Relaxed structures: HfZr2TiO8

In HfZr2TiO8, a fraction x of the Zr atoms was replaced by Ge. Every composition used one cell of 12 atoms with 2 of these sites, and the atoms and the lattice relaxed.

HfGe2TiO8 (C222), relaxed in PBE (VASP):
{"group": "C222", "cell": {"a": 5.36, "b": 10.011, "c": 5.365}, "sites": [["Ge", "4k", 0.25, 0.25, 0.7544], ["Hf", "2c", 0, 0.5, 0.5], ["O", "4g", 0, 0.2068, 0], ["O", "4h", 0, 0.2888, 0.5], ["O", "8l", 0.2436, 0.0583, 0.7587], ["Ti", "2a", 0, 0, 0]]}
